Crystal record: Y5SbBi4 (I4/m)

The starting structure is a calculated one from the Alexandria database (agm003659444).

How was it computed?
Structure relaxed by r2SCAN in the program VASP. Relaxed separately: PBEsol (VASP) and the machine-learned potential MACE-MPA-0.

Computing times, on virtual CPUs of a shared Intel Xeon server
Method | k-points | One run
r2SCAN (VASP) | 6×6×6 | 3.6 min on 8 CPUs
PBEsol (VASP) | 6×6×6 | 3.1 min on 4 CPUs
OFR2 (VASP) | 6×6×6 | 4 min on 8 CPUs
HSE06 (VASP) | 3×3×3 | 11 min on 16 CPUs
MACE-MPA-0 | n/a | under 1 s on 1 CPU
One run is the wall time to compute the 10-atom cell from scratch, at fixed geometry with those k-points, plus any analysis of its bands, orbitals and charges, which differs between methods.

The density of states is a broadened average over interpolated bands, and can be 20% or more from the value at the Fermi level itself.

Where are the atoms?
The crystal is tetragonal (I4/m). Its primitive cell in POSCAR format:
Y5SbBi4
1.0
-4.9802 4.9802 3.1491
4.9802 -4.9802 3.1491
4.9802 4.9802 -3.1491
Y Sb Bi
5 1 4
Direct
0 0 0
0.2032 0.4007 0.6039
0.7968 0.5993 0.3961
0.5993 0.2032 0.8026
0.4007 0.7968 0.1974
0.5 0.5 0
0.099 0.6996 0.7986
0.901 0.3004 0.2014
0.3004 0.099 0.3993
0.6996 0.901 0.6007

What does the calculation predict?
Property | r2SCAN | PBEsol | MACE-MPA-0
Formation energy (eV/atom) | −1.200 | −1.009 | −0.960
Volume per atom (Å³) | 31.24 | 29.98 | 31.60
Bulk modulus (GPa) | n/a | n/a | 53
Density of states at E_F (states/eV per atom) | 0.12 | 0.16 | n/a

It has no band gap in r2SCAN, and the states at the Fermi level are mainly Y d and Bi p.

What is known of its stability?
At 0 K, MACE-MPA-0 finds no imaginary vibration in a supercell of 80 atoms.